Relaxed structures: Ge2STe

Biaxial strain was applied to Ge2STe in the (001) plane. Positive strain is tensile. Indices refer to the conventional cell of the ordered crystal (Pm). The atoms and the rest of the lattice relaxed, so that the only stress is the imposed one.

Ge2STe (Pm), relaxed in PBE (GPAW):
{"group": "Pm", "cell": {"a": 4.351, "b": 4.007, "c": 5.993, "beta": 96.13}, "sites": [["Ge", "1a", 0.0414, 0, 0.0245], ["Ge", "1b", 0.5027, 0.5, 0.4589], ["S", "1b", 0.4046, 0.5, 0.051], ["Te", "1a", 0.9673, 0, 0.5076]]}

Ge2STe (Pm), -1.6% biaxial strain in the (001) plane, relaxed in PBE (GPAW):
{"group": "Pm", "cell": {"a": 4.281, "b": 3.942, "c": 5.975, "beta": 94.55}, "sites": [["Ge", "1a", 0.0419, 0, 0.0232], ["Ge", "1b", 0.4922, 0.5, 0.4578], ["S", "1b", 0.4164, 0.5, 0.0477], ["Te", "1a", 0.9655, 0, 0.5133]]}

Ge2STe (Pm), -0.8% biaxial strain in the (001) plane, relaxed in PBE (GPAW):
{"group": "Pm", "cell": {"a": 4.315, "b": 3.974, "c": 5.987, "beta": 95.37}, "sites": [["Ge", "1a", 0.0412, 0, 0.0242], ["Ge", "1b", 0.4979, 0.5, 0.4582], ["S", "1b", 0.41, 0.5, 0.0495], ["Te", "1a", 0.9669, 0, 0.5101]]}

Ge2STe (Pm), +0.8% biaxial strain in the (001) plane, relaxed in PBE (GPAW):
{"group": "Pm", "cell": {"a": 4.384, "b": 4.038, "c": 5.999, "beta": 96.74}, "sites": [["Ge", "1a", 0.0418, 0, 0.0247], ["Ge", "1b", 0.507, 0.5, 0.4595], ["S", "1b", 0.4, 0.5, 0.0523], ["Te", "1a", 0.9672, 0, 0.5054]]}

Ge2STe (Pm), +1.6% biaxial strain in the (001) plane, relaxed in PBE (GPAW):
{"group": "Pm", "cell": {"a": 4.419, "b": 4.07, "c": 6.003, "beta": 97.32}, "sites": [["Ge", "1a", 0.0425, 0, 0.0251], ["Ge", "1b", 0.5113, 0.5, 0.46], ["S", "1b", 0.3955, 0.5, 0.0536], ["Te", "1a", 0.9667, 0, 0.5033]]}

Ge2STe (Pm), +1.6% biaxial strain in the (001) plane, other dimensions held, relaxed in PBE (GPAW):
{"group": "Pm", "cell": {"a": 4.419, "b": 4.07, "c": 5.995, "beta": 96.14}, "sites": [["Ge", "1a", 0.0473, 0, 0.0272], ["Ge", "1b", 0.5072, 0.5, 0.459], ["S", "1b", 0.4, 0.5, 0.0526], ["Te", "1a", 0.9615, 0, 0.5032]]}
